Relaxed structures: PdNi3Ge4

A uniaxial stress strained PdNi3Ge4 along [100]. Positive strain is tensile. Indices refer to the conventional cell of the ordered crystal (Pm). The atoms and the rest of the lattice relaxed, so that the only stress is the imposed one.

PdNi3Ge4 (Pm), -0.8% uniaxial strain along [100], relaxed in PBE (VASP):
{"group": "Pm", "cell": {"a": 5.462, "b": 3.53, "c": 5.993, "beta": 90.22}, "sites": [["Ge", "1a", 0.1935, 0, 0.5945], ["Ge", "1a", 0.6864, 0, 0.899], ["Ge", "1b", 0.3273, 0.5, 0.0791], ["Ge", "1b", 0.7988, 0.5, 0.4268], ["Ni", "1a", 0.5031, 0, 0.3138], ["Ni", "1b", 0.489, 0.5, 0.6929], ["Ni", "1b", 0.9976, 0.5, 0.8051], ["Pd", "1a", 0.0042, 0, 0.1887]]}

PdNi3Ge4 (Pm), -1.6% uniaxial strain along [100], relaxed in PBE (VASP):
{"group": "Pm", "cell": {"a": 5.418, "b": 3.545, "c": 6.004, "beta": 90.22}, "sites": [["Ge", "1a", 0.1934, 0, 0.5952], ["Ge", "1a", 0.6865, 0, 0.8981], ["Ge", "1b", 0.3276, 0.5, 0.0795], ["Ge", "1b", 0.7988, 0.5, 0.4262], ["Ni", "1a", 0.5032, 0, 0.3134], ["Ni", "1b", 0.4889, 0.5, 0.6935], ["Ni", "1b", 0.9972, 0.5, 0.805], ["Pd", "1a", 0.0042, 0, 0.1891]]}

PdNi3Ge4 (Pm), -2.4% uniaxial strain along [100], relaxed in PBE (VASP):
{"group": "Pm", "cell": {"a": 5.374, "b": 3.56, "c": 6.016, "beta": 90.22}, "sites": [["Ge", "1a", 0.1934, 0, 0.5957], ["Ge", "1a", 0.6867, 0, 0.8972], ["Ge", "1b", 0.3278, 0.5, 0.08], ["Ge", "1b", 0.7988, 0.5, 0.4256], ["Ni", "1a", 0.5033, 0, 0.313], ["Ni", "1b", 0.4889, 0.5, 0.6943], ["Ni", "1b", 0.9969, 0.5, 0.8047], ["Pd", "1a", 0.0043, 0, 0.1895]]}

PdNi3Ge4 (Pm), -2.4% uniaxial strain along [100], other dimensions held, relaxed in PBE (VASP):
{"group": "Pm", "cell": {"a": 5.374, "b": 3.517, "c": 5.981, "beta": 90.22}, "sites": [["Ge", "1a", 0.1921, 0, 0.5948], ["Ge", "1a", 0.6854, 0, 0.8982], ["Ge", "1b", 0.3291, 0.5, 0.0792], ["Ge", "1b", 0.8002, 0.5, 0.4268], ["Ni", "1a", 0.5039, 0, 0.3141], ["Ni", "1b", 0.4881, 0.5, 0.6925], ["Ni", "1b", 0.9964, 0.5, 0.806], ["Pd", "1a", 0.0049, 0, 0.1884]]}
